Relaxed structures: Zn2SSe

Shear strain was applied to Zn2SSe between [001] and [010]. The strain is the decrease of the right angle between them, in hundredths of a radian. Indices refer to the conventional cell of the ordered crystal (Cm). On the hexagonal axes of the simpler crystal in which S and Se aren't told apart, [001] is of the type <10-10> and [010] is of the type <11-20>. Only the atoms relaxed in the strained cells.

Zn2SSe (Cm), +1.8% shear strain between [001] and [010], relaxed in PBEsol (VASP):
8
Lattice="-0.0349 -3.8825 0 6.7218 0.0605 -0.0011 -3.3501 1.9109 6.3742" pbc="T T T"
Zn 1.03 -1.933 0.072
S 1.102 -1.916 2.416
Se 4.478 0.061 2.357
Zn -1.087 -1.947 3.181
Zn 2.188 0.019 3.199
S 2.243 0.003 5.545
Se -1.156 -1.969 5.603
Zn 1.166 -1.933 6.306

Zn2SSe (Cm), +3.6% shear strain between [001] and [010], relaxed in PBEsol (VASP):
8
Lattice="-0.0699 -3.8825 0 6.7218 0.121 -0.0011 -3.3326 1.8806 6.3742" pbc="T T T"
Zn 1.014 -1.928 0.072
S 1.084 -1.892 2.416
Se 4.477 0.122 2.356
Zn -1.105 -1.952 3.182
Zn 2.187 0.038 3.199
S 2.244 0.008 5.545
Se -1.172 -2 5.603
Zn 1.15 -1.922 6.306

Zn2SSe (Cm), +5.4% shear strain between [001] and [010], relaxed in PBEsol (VASP):
8
Lattice="-0.1048 -3.8825 0 6.7218 0.1815 -0.0011 -3.3151 1.8503 6.3742" pbc="T T T"
Zn 0.998 -1.923 0.072
S 1.064 -1.867 2.415
Se 4.475 0.184 2.356
Zn -1.124 -1.958 3.182
Zn 2.185 0.058 3.2
S 2.245 0.013 5.544
Se -1.187 -2.031 5.603
Zn 1.134 -1.911 6.307
